Relaxed structures from a DFT study of interstitial Ru in Y2O3 (Ia-3)

They can include metastable forms and reference structures, such as a clean host or a free molecule. Learned potentials proposed many of the starting structures, and made any amorphous part.

A periodic cell (O96RuY64, charge -2), relaxed in r2SCAN:
161
Lattice="-10.6087 -10.6087 0 -10.6087 0 -10.6087 0 -10.6087 -10.6087" pbc="T T T"
O -12.189 -12.011 -20.251
O -14.883 -14.433 -19.84
O -17.285 -16.958 -19.707
Y -13.601 -15.912 -18.572
Y -12.808 -10.609 -18.565
Ru -9.782 -10.609 -18.565
Y -15.887 -13.244 -18.219
Y -10.612 -7.922 -18.236
O -17.271 -14.854 -17.405
O -14.534 -11.644 -17.404
O -16.919 -19.678 -17.25
O -14.85 -17.4 -17.289
O -11.739 -12.215 -17.246
O -9.318 -9.289 -17.103
O -14.415 -14.545 -16.959
O -19.675 -17.184 -16.918
O -12.189 -9.207 -16.879
Y -15.88 -21.204 -15.882
Y -13.245 -18.215 -15.912
Y -15.899 -15.909 -15.918
Y -18.547 -13.595 -15.92
Y -13.275 -12.933 -15.895
Y -10.615 -10.609 -15.893
Y -7.96 -8.245 -15.837
O -14.384 -19.83 -14.853
O -12.094 -14.553 -14.861
O -17.36 -17.261 -14.833
O -9.101 -11.99 -14.807
O -14.434 -9.208 -14.846
O -11.641 -17.412 -14.543
O -16.935 -14.411 -14.545
O -14.89 -12.073 -14.529
O -11.636 -6.784 -14.516
O -14.513 -16.95 -14.422
O -19.817 -14.859 -14.415
O -9.231 -14.871 -14.43
O -12.004 -11.688 -14.373
O -6.654 -9.556 -14.387
O -9.525 -9.109 -14.416
Y -15.887 -18.562 -13.593
Y -10.601 -13.261 -13.597
Y -18.204 -15.913 -13.261
Y -12.897 -15.913 -13.261
Y -13.596 -10.601 -13.271
Y -2.987 -10.617 -13.251
Y -12.912 -5.304 -13.261
Y -8.29 -10.606 -13.234
Y -10.601 -18.566 -12.925
Y -15.887 -13.264 -12.928
Y -5.314 -13.268 -12.927
Y -10.601 -7.96 -12.894
O -12.004 -20.138 -12.148
O -9.231 -16.956 -12.092
O -14.513 -14.877 -12.1
O -20.135 -12.109 -12.105
O -17.263 -11.662 -12.135
O -6.674 -11.665 -12.086
O -11.982 -9.57 -12.088
O -9.208 -6.359 -12.107
O -11.641 -14.415 -11.979
O -9.567 -12.105 -11.963
O -14.854 -9.11 -11.989
O -4.281 -9.145 -11.992
O -6.326 -6.807 -11.976
O -11.636 -3.825 -12.006
O -12.094 -17.274 -11.661
O -17.36 -14.566 -11.688
O -6.808 -14.537 -11.651
O -14.384 -11.997 -11.668
O -3.825 -12.01 -11.676
O -9.111 -9.24 -11.596
O -12.11 -6.686 -11.647
Y -18.569 -12.973 -10.684
Y -7.987 -18.274 -10.559
Y -15.899 -15.918 -10.604
Y -10.597 -15.911 -10.606
Y -13.245 -13.612 -10.609
Y -7.952 -12.911 -10.602
Y -15.88 -10.622 -10.64
Y -10.604 -10.612 -10.6
Y -5.275 -10.628 -10.591
Y -13.253 -8.306 -10.608
Y -2.667 -8.284 -10.627
Y -7.939 -7.623 -10.601
Y -10.597 -5.32 -10.61
Y -13.262 -3.019 -10.621
O -9.115 -14.511 -9.566
O -12.1 -11.99 -9.562
O -17.27 -9.2 -9.636
O -6.784 -9.242 -9.565
O -14.417 -6.686 -9.572
O -3.807 -6.673 -9.563
O -9.066 -4.034 -9.603
O -9.319 -1.321 -9.418
O -16.92 -12.148 -9.271
O -1.131 -9.002 -9.276
O -9.557 -17.338 -9.218
O -14.85 -14.426 -9.233
O -6.348 -12.11 -9.222
O -11.645 -9.116 -9.228
O -9.558 -6.838 -9.232
O -11.98 -14.868 -9.109
O -9.225 -11.645 -9.104
O -14.505 -9.577 -9.116
O -3.926 -9.573 -9.117
O -6.662 -6.364 -9.116
O -12.001 -4.313 -9.149
Y -10.602 -13.257 -8.302
Y -5.279 -7.974 -8.303
Y -15.884 -7.945 -8.31
Y -10.613 -2.688 -8.285
Y -8.287 -15.89 -7.951
Y -17.964 -10.609 -7.956
Y -12.902 -10.609 -7.956
Y -7.601 -10.609 -7.956
Y -8.287 -5.329 -7.962
Y -2.993 -5.306 -7.949
Y -10.602 -7.961 -7.611
Y -5.275 -2.664 -7.603
O -14.505 -11.641 -6.797
O -9.226 -9.573 -6.809
O -11.98 -6.35 -6.804
O -1.392 -6.296 -6.764
O -6.677 -4.259 -6.814
O -9.558 -14.38 -6.68
O -11.645 -12.102 -6.685
O -6.348 -9.108 -6.691
O -4.274 -6.785 -6.682
O -9.557 -3.88 -6.695
O -12.1 -9.228 -6.351
O -6.784 -11.976 -6.348
O -9.114 -6.707 -6.347
O -3.808 -3.924 -6.34
O -6.661 -1.409 -6.277
Y -7.987 -2.943 -5.354
Y -10.597 -15.898 -5.303
Y -13.253 -12.912 -5.305
Y -10.604 -10.606 -5.313
Y -5.275 -10.59 -5.322
Y -7.952 -8.308 -5.31
Y -2.653 -7.59 -5.292
Y -10.597 -5.307 -5.307
Y -5.323 -5.293 -5.3
O -9.111 -11.978 -4.317
O -6.808 -6.681 -4.261
O -1.501 -3.923 -4.266
O -9.567 -9.113 -3.95
O -6.371 -3.801 -3.938
O -4.245 -1.5 -3.924
O -11.982 -11.648 -3.824
O -6.675 -9.553 -3.826
O -3.945 -6.329 -3.795
Y -10.601 -13.258 -3.019
Y -5.314 -7.95 -2.986
Y -8.291 -10.612 -2.679
Y -7.624 -5.304 -2.652
O -3.946 -4.281 -1.509
O -6.371 -6.808 -1.366
O -9.102 -9.228 -1.106
Y -10.615 -10.608 -0.019
Y -5.322 -5.316 -0.004

A periodic cell (O96RuY64, charge -1, atomic moments summing to 1 μB), relaxed in r2SCAN:
161
Lattice="-10.6087 -10.6087 0 -10.6087 0 -10.6087 0 -10.6087 -10.6087" pbc="T T T"
O -12.128 -11.993 -20.2
O -14.873 -14.421 -19.841
O -17.287 -16.953 -19.715
Y -13.609 -15.914 -18.568
Y -12.896 -10.609 -18.565
Ru -9.934 -10.609 -18.565
Y -10.617 -7.874 -18.253
Y -15.904 -13.25 -18.221
O -17.281 -14.856 -17.405
O -14.554 -11.646 -17.404
O -16.93 -19.695 -17.266
O -14.863 -17.402 -17.29
O -11.75 -12.215 -17.252
O -9.279 -9.342 -17.183
O -14.426 -14.544 -16.957
O -19.696 -17.207 -16.935
O -12.129 -9.224 -16.931
Y -13.256 -18.218 -15.914
Y -15.91 -15.909 -15.916
Y -18.556 -13.595 -15.917
Y -13.283 -12.939 -15.896
Y -10.613 -10.641 -15.855
Y -5.285 -10.603 -15.888
Y -7.958 -8.255 -15.858
O -14.402 -19.832 -14.859
O -12.099 -14.552 -14.859
O -14.422 -9.218 -14.861
O -17.382 -17.269 -14.844
O -9.104 -11.997 -14.815
O -11.651 -17.411 -14.541
O -16.946 -14.414 -14.541
O -14.89 -12.081 -14.527
O -9.548 -9.121 -14.459
O -11.641 -6.791 -14.527
O -14.526 -16.952 -14.423
O -19.829 -14.859 -14.413
O -9.229 -14.874 -14.425
O -11.999 -11.684 -14.377
O -6.668 -9.553 -14.399
Y -15.899 -18.561 -13.595
Y -10.603 -13.272 -13.591
Y -18.213 -15.913 -13.261
Y -12.914 -15.913 -13.261
Y -13.603 -10.605 -13.266
Y -2.994 -10.612 -13.256
Y -12.913 -5.304 -13.261
Y -8.293 -10.606 -13.239
Y -10.603 -18.553 -12.931
Y -15.899 -13.265 -12.927
Y -5.309 -13.264 -12.921
Y -10.606 -7.963 -12.905
O -11.999 -20.141 -12.144
O -9.23 -16.952 -12.097
O -14.527 -14.874 -12.099
O -20.157 -12.096 -12.063
O -17.276 -11.663 -12.123
O -6.677 -11.66 -12.095
O -11.988 -9.569 -12.096
O -9.22 -6.358 -12.108
O -11.651 -14.414 -11.981
O -9.566 -12.106 -11.968
O -14.86 -9.112 -11.991
O -4.281 -9.137 -11.995
O -6.337 -6.803 -11.98
O -11.641 -3.817 -11.995
O -12.099 -17.274 -11.663
O -17.382 -14.557 -11.677
O -6.8 -14.537 -11.652
O -14.402 -11.993 -11.662
O -3.812 -11.999 -11.66
O -12.11 -6.688 -11.653
O -9.114 -9.237 -11.618
Y -18.567 -12.961 -10.664
Y -7.976 -18.253 -10.575
Y -10.603 -15.903 -10.613
Y -5.313 -15.916 -10.61
Y -13.256 -13.608 -10.607
Y -7.954 -12.913 -10.604
Y -15.893 -10.614 -10.634
Y -10.609 -10.61 -10.604
Y -5.293 -10.62 -10.601
Y -13.255 -8.306 -10.607
Y -2.674 -8.277 -10.627
Y -7.948 -7.622 -10.604
Y -10.603 -5.323 -10.614
Y -5.301 -5.308 -10.606
Y -13.253 -3 -10.611
O -9.118 -14.512 -9.568
O -12.104 -11.989 -9.564
O -17.312 -9.208 -9.614
O -6.795 -9.239 -9.567
O -14.419 -6.684 -9.571
O -3.817 -6.673 -9.565
O -9.088 -4.01 -9.586
O -16.931 -12.131 -9.256
O -1.142 -9.002 -9.269
O -9.279 -1.267 -9.339
O -9.556 -17.341 -9.229
O -14.863 -14.424 -9.232
O -6.351 -12.106 -9.226
O -11.65 -9.117 -9.229
O -9.562 -6.829 -9.233
O -11.986 -14.871 -9.113
O -9.231 -11.646 -9.11
O -14.519 -9.574 -9.118
O -3.945 -9.571 -9.118
O -6.672 -6.361 -9.116
O -12.001 -4.306 -9.14
Y -10.608 -13.257 -8.301
Y -5.295 -7.967 -8.301
Y -15.893 -7.946 -8.312
Y -10.618 -2.735 -8.269
Y -8.288 -15.884 -7.956
Y -18.016 -10.608 -7.956
Y -12.912 -10.608 -7.957
Y -7.612 -10.608 -7.957
Y -8.289 -5.333 -7.957
Y -3.001 -5.303 -7.954
Y -10.608 -7.96 -7.612
Y -5.284 -2.662 -7.602
O -14.518 -11.643 -6.795
O -9.232 -9.571 -6.803
O -11.986 -6.345 -6.8
O -1.392 -6.303 -6.773
O -6.678 -4.264 -6.807
O -9.562 -14.388 -6.68
O -11.65 -12.1 -6.684
O -6.351 -9.11 -6.687
O -4.264 -6.796 -6.682
O -9.556 -3.876 -6.684
O -6.795 -11.978 -6.347
O -12.104 -9.228 -6.349
O -9.117 -6.704 -6.345
O -3.811 -3.924 -6.343
O -6.703 -1.4 -6.299
Y -10.603 -15.894 -5.299
Y -13.255 -12.911 -5.306
Y -10.609 -10.607 -5.308
Y -5.293 -10.597 -5.312
Y -7.953 -8.304 -5.309
Y -2.644 -7.608 -5.301
Y -10.603 -5.313 -5.3
Y -5.313 -5.301 -5.303
Y -7.976 -2.963 -5.338
O -9.114 -11.98 -4.295
O -6.8 -6.68 -4.261
O -1.501 -3.92 -4.26
O -9.566 -9.111 -3.945
O -6.36 -3.805 -3.935
O -4.251 -1.496 -3.922
O -11.987 -11.648 -3.816
O -6.677 -9.556 -3.818
O -3.932 -6.34 -3.805
Y -10.607 -13.254 -3.009
Y -5.309 -7.952 -2.992
Y -8.293 -10.611 -2.674
Y -7.618 -5.304 -2.652
O -3.932 -4.268 -1.5
O -6.36 -6.803 -1.369
O -9.105 -9.22 -1.098
Y -10.613 -10.576 -0.058

A periodic cell (O96RuY64, charge +1, atomic moments summing to 1 μB), relaxed in r2SCAN:
161
Lattice="-10.6087 -10.6087 0 -10.6087 0 -10.6087 0 -10.6087 -10.6087" pbc="T T T"
O -12.166 -12.031 -20.032
O -14.928 -14.503 -19.89
O -17.303 -16.969 -19.738
Y -13.622 -16.055 -18.596
Ru -13.261 -13.261 -18.565
Y -12.9 -10.467 -18.534
Y -16.033 -13.288 -18.284
Y -10.587 -7.931 -18.206
O -14.461 -11.773 -17.467
O -17.3 -14.895 -17.397
O -9.219 -9.553 -17.392
O -16.956 -19.726 -17.293
O -14.88 -17.423 -17.29
O -11.593 -12.019 -17.241
O -14.355 -14.491 -17.098
O -19.719 -17.281 -16.952
O -12.072 -9.177 -16.92
Y -13.253 -18.235 -15.905
Y -15.899 -15.903 -15.916
Y -18.571 -13.608 -15.907
Y -15.909 -10.632 -15.929
Y -10.582 -10.566 -15.87
Y -7.939 -8.282 -15.911
Y -13.197 -12.911 -15.806
O -14.422 -19.833 -14.87
O -17.378 -17.263 -14.889
O -14.417 -9.248 -14.901
O -12.092 -14.548 -14.846
O -9.094 -11.972 -14.85
O -11.649 -17.418 -14.535
O -16.938 -14.413 -14.544
O -14.861 -12.104 -14.536
O -9.539 -9.073 -14.513
O -11.648 -6.785 -14.522
O -14.524 -16.94 -14.434
O -19.833 -14.866 -14.42
O -9.23 -14.878 -14.417
O -11.961 -11.649 -14.375
O -6.674 -9.546 -14.418
Y -15.908 -18.552 -13.607
Y -10.576 -13.265 -13.581
Y -18.217 -15.902 -13.261
Y -13.607 -10.6 -13.253
Y -3.003 -10.6 -13.275
Y -12.915 -5.313 -13.269
Y -12.91 -15.921 -13.247
Y -8.29 -10.581 -13.248
Y -10.613 -18.579 -12.914
Y -15.911 -13.259 -12.913
Y -5.337 -13.257 -12.94
Y -10.605 -7.935 -12.899
O -11.998 -20.19 -12.088
O -9.239 -16.976 -12.104
O -14.532 -14.87 -12.105
O -17.298 -11.656 -12.102
O -6.683 -11.644 -12.104
O -11.985 -9.553 -12.11
O -9.244 -6.301 -12.075
O -11.642 -14.423 -11.981
O -20.192 -12.108 -11.978
O -9.561 -12.086 -11.984
O -14.874 -9.128 -11.999
O -4.264 -9.104 -11.986
O -6.356 -6.788 -11.995
O -11.661 -3.809 -11.986
O -12.1 -17.298 -11.652
O -17.407 -14.528 -11.657
O -6.819 -14.55 -11.672
O -14.42 -11.987 -11.655
O -3.821 -11.974 -11.676
O -9.12 -9.208 -11.639
O -12.105 -6.665 -11.621
Y -13.324 -3.002 -10.716
Y -7.974 -18.239 -10.61
Y -15.912 -15.904 -10.61
Y -10.607 -15.915 -10.606
Y -13.257 -13.604 -10.608
Y -18.559 -12.914 -10.615
Y -7.971 -12.921 -10.626
Y -15.916 -10.619 -10.609
Y -10.61 -10.605 -10.607
Y -5.307 -10.596 -10.611
Y -0.014 -10.618 -10.606
Y -13.262 -8.324 -10.618
Y -2.659 -8.286 -10.617
Y -7.961 -7.592 -10.606
Y -10.613 -5.281 -10.593
O -9.114 -14.535 -9.565
O -12.103 -11.986 -9.568
O -17.411 -9.24 -9.57
O -6.8 -9.217 -9.571
O -14.449 -6.736 -9.602
O -3.815 -6.672 -9.571
O -9.114 -3.921 -9.543
O -6.377 -12.089 -9.256
O -9.566 -17.405 -9.229
O -14.869 -14.414 -9.233
O -16.962 -12.107 -9.231
O -11.656 -9.118 -9.228
O -1.033 -9.099 -9.232
O -9.581 -6.78 -9.224
O -11.985 -14.87 -9.118
O -9.237 -11.65 -9.12
O -14.54 -9.584 -9.12
O -3.929 -9.538 -9.103
O -6.685 -6.337 -9.118
O -12.06 -4.14 -9.054
O -9.222 -1.018 -9.125
Y -10.609 -13.26 -8.301
Y -15.935 -7.982 -8.315
Y -5.313 -7.939 -8.3
Y -10.489 -2.625 -8.238
Y -8.306 -15.919 -7.963
Y -12.919 -10.616 -7.955
Y -7.625 -10.595 -7.973
Y -2.994 -5.297 -7.958
Y -18.216 -10.603 -7.95
Y -8.288 -5.318 -7.94
Y -10.6 -7.974 -7.612
Y -5.304 -2.653 -7.612
O -14.537 -11.652 -6.795
O -9.228 -9.576 -6.795
O -11.984 -6.375 -6.81
O -1.373 -6.329 -6.793
O -6.676 -4.263 -6.792
O -9.56 -14.415 -6.682
O -11.653 -12.108 -6.68
O -6.332 -9.133 -6.689
O -4.257 -6.796 -6.685
O -9.536 -3.824 -6.657
O -6.799 -11.992 -6.37
O -12.098 -9.241 -6.342
O -9.113 -6.696 -6.342
O -3.81 -3.927 -6.345
O -6.799 -1.378 -6.348
Y -10.606 -15.903 -5.304
Y -13.265 -12.918 -5.305
Y -10.61 -10.618 -5.303
Y -7.952 -8.321 -5.307
Y -2.651 -7.589 -5.295
Y -10.606 -5.317 -5.302
Y -5.303 -5.308 -5.306
Y -7.942 -2.992 -5.287
Y -5.306 0.002 -5.307
O -9.115 -11.994 -4.256
O -6.793 -6.705 -4.274
O -1.493 -3.926 -4.258
O -9.557 -9.125 -3.918
O -6.352 -3.828 -3.929
O -4.271 -1.49 -3.932
O -11.99 -11.652 -3.808
O -6.669 -9.612 -3.838
O -3.928 -6.36 -3.803
Y -10.611 -13.262 -3
Y -5.308 -7.978 -3.014
Y -8.305 -10.62 -2.652
Y -7.623 -5.332 -2.665
O -3.952 -4.264 -1.538
O -6.374 -6.84 -1.4
O -9.144 -9.259 -1.024
Y -5.331 -5.347 -0.043

A periodic cell (O96RuY64, charge +3, atomic moments summing to 0.9 μB), relaxed in r2SCAN:
161
Lattice="-10.6087 -10.6087 0 -10.6087 0 -10.6087 0 -10.6087 -10.6087" pbc="T T T"
O -12.269 -12.047 -19.979
O -14.675 -14.254 -19.779
O -17.275 -16.922 -19.733
Y -13.575 -16.111 -18.582
Ru -13.261 -13.261 -18.565
Y -12.947 -10.411 -18.548
Y -16.11 -13.277 -18.25
Y -10.585 -7.938 -18.209
O -14.475 -11.846 -17.572
O -17.289 -14.909 -17.387
O -11.847 -12.268 -17.351
O -9.247 -9.6 -17.397
O -16.968 -19.712 -17.296
O -14.859 -17.41 -17.293
O -14.253 -14.475 -17.151
O -19.725 -17.304 -16.951
O -12.084 -9.233 -16.917
Y -13.244 -18.247 -15.894
Y -15.927 -15.954 -15.893
Y -18.583 -13.617 -15.889
Y -10.589 -10.595 -15.872
Y -7.959 -8.311 -15.912
Y -13.278 -12.946 -15.716
O -14.427 -19.83 -14.872
O -17.386 -17.283 -14.901
O -9.128 -11.992 -14.877
O -14.43 -9.247 -14.903
O -12.116 -14.555 -14.841
O -16.922 -14.43 -14.551
O -11.647 -17.41 -14.536
O -14.909 -12.084 -14.537
O -9.597 -9.136 -14.544
O -11.648 -6.797 -14.522
O -14.53 -16.949 -14.432
O -19.826 -14.875 -14.42
O -9.232 -14.875 -14.416
O -11.988 -11.662 -14.416
O -6.693 -9.555 -14.421
Y -15.918 -18.568 -13.604
Y -10.59 -13.278 -13.579
Y -18.211 -15.915 -13.263
Y -8.3 -10.604 -13.258
Y -2.995 -10.593 -13.291
Y -12.905 -5.329 -13.279
Y -12.918 -15.929 -13.23
Y -13.617 -10.585 -13.242
Y -10.604 -18.562 -12.917
Y -15.925 -13.262 -12.898
Y -5.324 -13.244 -12.942
Y -10.607 -7.954 -12.906
O -11.992 -20.182 -12.089
O -9.221 -16.967 -12.1
O -14.539 -14.866 -12.108
O -17.304 -11.648 -12.101
O -6.682 -11.647 -12.105
O -11.992 -9.554 -12.114
O -9.239 -6.316 -12.082
O -11.645 -14.43 -11.979
O -20.208 -12.093 -11.971
O -9.569 -12.095 -11.996
O -14.874 -9.116 -11.999
O -4.266 -9.112 -11.986
O -6.359 -6.796 -11.997
O -11.613 -3.83 -11.984
O -17.419 -14.53 -11.663
O -14.424 -11.983 -11.664
O -3.797 -11.967 -11.68
O -9.117 -9.221 -11.663
O -12.095 -17.301 -11.649
O -6.785 -14.53 -11.644
O -12.092 -6.666 -11.618
Y -13.244 -2.967 -10.806
Y -10.595 -21.177 -10.628
Y -7.954 -18.211 -10.61
Y -15.913 -15.906 -10.608
Y -10.609 -15.913 -10.601
Y -13.257 -13.601 -10.604
Y -18.547 -12.905 -10.633
Y -7.987 -12.919 -10.624
Y -15.912 -10.61 -10.607
Y -10.616 -10.609 -10.608
Y -5.315 -10.599 -10.619
Y -13.26 -8.319 -10.62
Y -2.67 -8.275 -10.628
Y -7.954 -7.613 -10.614
Y -10.568 -5.324 -10.623
O -9.109 -14.539 -9.561
O -12.104 -11.982 -9.566
O -17.406 -9.218 -9.57
O -6.801 -9.232 -9.57
O -14.439 -6.68 -9.604
O -3.821 -6.675 -9.572
O -9.112 -3.925 -9.555
O -6.376 -12.116 -9.25
O -9.554 -17.419 -9.225
O -14.871 -14.418 -9.236
O -16.969 -12.098 -9.235
O -11.656 -9.11 -9.234
O -1.054 -9.112 -9.229
O -9.573 -6.786 -9.226
O -11.982 -14.871 -9.113
O -9.238 -11.646 -9.125
O -14.539 -9.553 -9.119
O -3.946 -9.537 -9.101
O -6.692 -6.345 -9.122
O -9.233 -1.005 -9.134
O -12.047 -4.067 -8.95
Y -10.612 -13.258 -8.296
Y -15.937 -7.975 -8.312
Y -5.321 -7.926 -8.299
Y -10.412 -2.636 -8.271
Y -8.319 -15.925 -7.958
Y -18.203 -10.597 -7.955
Y -12.921 -10.612 -7.953
Y -7.639 -10.589 -7.974
Y -2.993 -5.301 -7.96
Y -8.275 -5.324 -7.939
Y -10.593 -7.987 -7.614
Y -5.301 -2.656 -7.616
O -14.54 -11.651 -6.8
O -9.221 -9.569 -6.79
O -11.967 -6.376 -6.811
O -1.374 -6.36 -6.793
O -6.675 -4.268 -6.787
O -9.553 -14.424 -6.678
O -11.651 -12.104 -6.677
O -6.34 -9.128 -6.687
O -4.257 -6.804 -6.679
O -9.537 -3.797 -6.662
O -6.802 -11.989 -6.358
O -6.804 -1.375 -6.352
O -12.092 -9.238 -6.341
O -9.112 -6.682 -6.343
O -3.809 -3.931 -6.346
Y -13.265 -12.921 -5.308
Y -15.913 -10.609 -5.311
Y -10.609 -10.616 -5.304
Y -5.346 -10.589 -5.29
Y -7.96 -8.3 -5.299
Y -2.654 -7.595 -5.292
Y -10.599 -5.315 -5.294
Y -5.297 -5.304 -5.304
Y -0.002 -5.303 -5.306
Y -7.926 -2.995 -5.288
O -9.103 -11.992 -4.249
O -6.796 -6.693 -4.25
O -1.489 -3.931 -4.249
O -9.555 -9.117 -3.916
O -6.345 -3.818 -3.916
O -4.268 -1.484 -3.934
O -11.983 -11.656 -3.804
O -6.674 -9.597 -3.831
O -3.921 -6.36 -3.798
Y -10.597 -13.26 -3.014
Y -5.306 -7.959 -3.006
Y -7.613 -5.309 -2.655
Y -8.311 -10.608 -2.649
O -3.925 -4.251 -1.497
O -6.316 -6.778 -1.369
O -9.136 -9.239 -1.011
Y -5.324 -5.319 -0.041

A periodic cell (O96RuY64, charge +5, atomic moments summing to 2.8 μB), relaxed in r2SCAN:
161
Lattice="-10.6087 -10.6087 0 -10.6087 0 -10.6087 0 -10.6087 -10.6087" pbc="T T T"
O -12.417 -12.074 -19.911
O -14.608 -14.107 -19.751
O -17.272 -16.91 -19.75
Ru -13.261 -13.261 -18.565
Y -12.971 -10.313 -18.549
Y -16.21 -13.277 -18.275
Y -10.571 -7.935 -18.199
O -14.448 -11.915 -17.719
O -17.268 -14.932 -17.389
O -11.914 -12.415 -17.379
O -9.25 -9.612 -17.381
O -16.963 -19.706 -17.303
O -14.851 -17.399 -17.296
O -14.106 -14.448 -17.219
O -19.72 -17.309 -16.95
O -12.086 -9.254 -16.894
Y -13.237 -18.262 -15.877
Y -15.963 -16.006 -15.863
Y -18.587 -13.628 -15.875
Y -7.946 -8.313 -15.913
Y -10.607 -5.307 -15.911
Y -10.559 -10.559 -15.821
Y -13.277 -12.97 -15.618
O -14.427 -19.833 -14.874
O -17.394 -17.295 -14.881
O -9.126 -11.986 -14.869
O -14.446 -9.25 -14.916
O -12.123 -14.564 -14.821
O -16.91 -14.446 -14.554
O -14.932 -12.085 -14.558
O -11.65 -17.401 -14.541
O -9.577 -9.128 -14.532
O -11.646 -6.801 -14.517
O -14.536 -16.958 -14.43
O -19.822 -14.876 -14.416
O -9.237 -14.873 -14.425
O -11.991 -11.67 -14.428
O -6.689 -9.559 -14.419
Y -15.916 -18.584 -13.59
Y -10.573 -13.285 -13.565
Y -2.984 -10.586 -13.306
Y -12.895 -5.343 -13.282
Y -18.209 -15.913 -13.25
Y -12.93 -15.936 -13.216
Y -13.628 -10.571 -13.24
Y -8.286 -10.607 -13.243
Y -5.341 -13.237 -12.956
Y -10.607 -18.547 -12.932
Y -15.93 -13.265 -12.894
Y -10.609 -7.968 -12.905
O -11.987 -20.173 -12.092
O -9.225 -16.963 -12.103
O -14.543 -14.859 -12.109
O -17.309 -11.646 -12.106
O -6.677 -11.65 -12.097
O -11.999 -9.56 -12.121
O -9.228 -6.337 -12.09
O -11.647 -14.43 -11.976
O -20.222 -12.076 -11.968
O -9.57 -12.095 -11.994
O -14.876 -9.112 -12.005
O -4.264 -9.121 -11.981
O -6.355 -6.799 -11.993
O -11.59 -3.828 -11.964
O -17.425 -14.523 -11.658
O -6.788 -14.536 -11.653
O -14.427 -11.977 -11.675
O -3.791 -11.958 -11.701
O -9.115 -9.224 -11.659
O -12.095 -17.298 -11.648
O -12.076 -6.663 -11.605
Y -13.245 -2.943 -10.904
Y -10.517 -5.354 -10.659
Y -7.968 -18.209 -10.609
Y -15.91 -15.903 -10.607
Y -10.612 -15.909 -10.599
Y -13.256 -13.594 -10.603
Y -18.544 -12.894 -10.647
Y -8.003 -12.929 -10.632
Y -15.916 -10.607 -10.611
Y -10.619 -10.611 -10.605
Y -5.319 -10.595 -10.622
Y -13.257 -8.323 -10.626
Y -2.676 -8.261 -10.645
Y -7.939 -7.627 -10.611
O -9.109 -14.542 -9.554
O -12.107 -11.979 -9.564
O -17.411 -9.213 -9.572
O -6.793 -9.236 -9.568
O -14.437 -6.66 -9.628
O -3.822 -6.671 -9.571
O -9.123 -3.922 -9.547
O -6.397 -12.122 -9.26
O -9.56 -17.425 -9.219
O -14.869 -14.416 -9.239
O -16.98 -12.095 -9.241
O -11.663 -9.109 -9.238
O -1.063 -9.123 -9.226
O -9.565 -6.788 -9.232
O -11.979 -14.868 -9.111
O -9.242 -11.647 -9.126
O -14.545 -9.542 -9.122
O -3.956 -9.516 -9.095
O -6.69 -6.344 -9.123
O -9.254 -0.981 -9.133
O -12.074 -3.998 -8.803
Y -10.615 -13.256 -8.29
Y -15.952 -7.978 -8.323
Y -5.328 -7.911 -8.288
Y -10.313 -2.636 -8.247
Y -8.324 -15.93 -7.96
Y -18.199 -10.592 -7.953
Y -12.928 -10.615 -7.952
Y -7.653 -10.572 -7.981
Y -13.551 -5.601 -7.973
Y -2.986 -5.299 -7.962
Y -8.261 -5.341 -7.933
Y -10.586 -8.002 -7.625
Y -5.299 -2.658 -7.623
O -14.544 -11.654 -6.803
O -9.224 -9.57 -6.79
O -11.958 -6.397 -6.818
O -1.369 -6.371 -6.791
O -6.672 -4.267 -6.787
O -9.542 -14.427 -6.672
O -11.654 -12.107 -6.674
O -6.349 -9.126 -6.682
O -4.251 -6.805 -6.675
O -9.517 -3.791 -6.653
O -6.791 -11.991 -6.366
O -6.805 -1.371 -6.359
O -12.092 -9.242 -6.342
O -9.12 -6.677 -6.345
O -3.807 -3.934 -6.349
Y -13.266 -12.928 -5.31
Y -15.911 -10.613 -5.315
Y -10.613 -10.619 -5.307
Y -5.397 -10.559 -5.254
Y -7.975 -8.286 -5.302
Y -2.656 -7.59 -5.287
Y -10.595 -5.319 -5.291
Y -5.295 -5.302 -5.308
Y -7.911 -2.984 -5.281
O -9.097 -11.999 -4.255
O -6.799 -6.689 -4.254
O -1.487 -3.936 -4.238
O -9.559 -9.114 -3.92
O -6.344 -3.818 -3.919
O -4.267 -1.483 -3.938
O -11.98 -11.663 -3.804
O -6.686 -9.577 -3.823
O -3.914 -6.354 -3.792
Y -10.592 -13.257 -3.019
Y -5.305 -7.945 -3.008
Y -8.313 -10.609 -2.663
Y -7.628 -5.307 -2.67
O -3.922 -4.243 -1.485
O -6.337 -6.786 -1.381
O -9.128 -9.227 -1.032
Y -5.355 -5.355 -0.092
Y -10.559 -10.516 -0.05
